MgZr2Cu (P4mm)

MgZr2Cu was built from MgZr2Rh (P4mm) by replacing Rh by Cu.

How was it computed?
The geometry is from r2SCAN (our DFT code, 500 eV cutoff) under symmetry constraints. Values from PBEsol (our DFT code) follow a separate relaxation.

Computing times, on virtual CPUs of a shared AMD EPYC server
Method | k-points | One run
r2SCAN (our DFT code) | 12×12×5 | 57 s on 1 CPU
PBEsol (our DFT code) | 12×12×5 | 32 s on 1 CPU
rSCAN (GPAW) | 12×12×5 | not given
MS-B86bl (VASP) | 12×12×5 | not given
HSE06 (our DFT code) | 10×10×4 | 53 s on 4 CPUs
HSE12s (our DFT code) | 10×10×4 | 62 s on 4 CPUs
One run is the wall time to compute the 4-atom cell from scratch, at fixed geometry with those k-points, plus any analysis of its bands, orbitals and charges, which differs between methods.

The plasma energy is the unscreened one, from the bands' slopes on the Fermi surface, which was sampled on a fine grid of its own, and not on the k-mesh. It is not the plasmon's energy, which is shifted by transitions between bands. Among metals that have been measured, Drude fits to optical data mostly come within 10% of such values for simple and noble metals. They are up to about 40% lower for transition metals and their compounds, and lower still for strongly correlated ones. The mean over directions is a root mean square. The resistivity is only the part that phonons cause in a perfect, ordered crystal, by the Boltzmann equation with harmonic phonons and no thermal expansion. In tests, half of 74 compounds measured 1.1 to 2 times r2SCAN's value, or 1.2 to 2.1 times PBEsol's, in part from their defects. A quarter measured more, carbides often several times as much, and a few about a third less than was computed. The mean over directions is the inverse of the mean conductivity, and is near a polycrystal's value.

Where are the atoms?
The crystal is tetragonal (P4mm). Its primitive cell in POSCAR format:
MgZr2Cu
1.0
3.1601 0 0
0 3.1601 0
0 0 7.9803
Mg Zr Cu
1 2 1
Direct
0 0 0.0056
0 0 0.4231
0.5 0.5 0.698
0.5 0.5 0.2051

What is known of its stability?
At 0 K, r2SCAN finds no imaginary vibration in a supercell of 128 atoms.

What does the calculation predict?
Property | r2SCAN | PBEsol
Formation energy (eV/atom) | −0.077 | −0.070
Volume per atom (Å³) | 19.92 | 19.27
Resistivity from phonons at 300 K (mean over directions), in μΩ cm | 25.2 | 32.3
Drude plasma energy (mean over directions), in eV | 3.83 | 3.97

It has no band gap in r2SCAN, and the states at the Fermi level are mainly Zr d. It has none in HSE06 or HSE12s either.